Relaxed structures: SrAl2

Films of SrAl2 with (11-20) faces were cut to different thicknesses. Each has the bulk's composition, and bare surfaces. The in-plane lattice was held at the bulk's, and all atoms relaxed.

SrAl2 (P6/mmm), relaxed in PBEsol (Quantum ESPRESSO):
{"group": "P6/mmm", "cell": {"a": 4.624, "c": 4.143}, "sites": [["Al", "2d", "1/3", "2/3", 0.5], ["Sr", "1a", 0, 0, 0]]}

The (11-20) surface of SrAl2 (P6/mmm), 6.9 Å film, relaxed in PBEsol (Quantum ESPRESSO):
9
Lattice="8.008 0 0 0 4.1443 0 0 0 17.6316" pbc="T T F"
Sr 4.004 0 6.413
Al 1.315 2.072 6.554
Al 6.693 2.072 6.554
Sr 0 0 8.816
Al 2.697 2.072 8.816
Al 5.311 2.072 8.816
Al 1.315 2.072 11.078
Al 6.693 2.072 11.078
Sr 4.004 0 11.219

The (11-20) surface of SrAl2 (P6/mmm), 9.3 Å film, relaxed in PBEsol (Quantum ESPRESSO):
12
Lattice="8.008 0 0 0 4.1443 0 0 0 19.9474" pbc="T T F"
Sr 4.004 0 6.294
Al 1.31 2.072 6.507
Al 6.698 2.072 6.507
Al 2.663 2.072 8.785
Al 5.345 2.072 8.785
Sr 0 0 8.861
Sr 4.004 0 11.086
Al 1.341 2.072 11.162
Al 6.667 2.072 11.162
Al 2.694 2.072 13.441
Al 5.314 2.072 13.441
Sr 0 0 13.653

The (11-20) surface of SrAl2 (P6/mmm), 11.6 Å film, relaxed in PBEsol (Quantum ESPRESSO):
15
Lattice="8.008 0 0 0 4.1443 0 0 0 22.2632" pbc="T T F"
Sr 4.004 0 6.292
Al 1.314 2.072 6.488
Al 6.694 2.072 6.488
Sr 0 0 8.813
Al 2.669 2.072 8.786
Al 5.339 2.072 8.786
Sr 4.004 0 11.132
Al 1.348 2.072 11.132
Al 6.66 2.072 11.132
Sr 0 0 13.45
Al 2.669 2.072 13.477
Al 5.339 2.072 13.477
Al 1.314 2.072 15.776
Al 6.694 2.072 15.776
Sr 4.004 0 15.971

The (11-20) surface of SrAl2 (P6/mmm), 13.9 Å film, relaxed in PBEsol (Quantum ESPRESSO):
18
Lattice="8.008 0 0 0 4.1443 0 0 0 24.579" pbc="T T F"
Sr 4.004 0 6.296
Al 1.315 2.072 6.472
Al 6.693 2.072 6.472
Sr 0 0 8.808
Al 2.673 2.072 8.782
Al 5.335 2.072 8.782
Sr 4.004 0 11.097
Al 1.343 2.072 11.132
Al 6.665 2.072 11.132
Al 2.661 2.072 13.447
Al 5.347 2.072 13.447
Sr 0 0 13.482
Sr 4.004 0 15.771
Al 1.331 2.072 15.797
Al 6.677 2.072 15.797
Al 2.689 2.072 18.107
Al 5.319 2.072 18.107
Sr 0 0 18.283
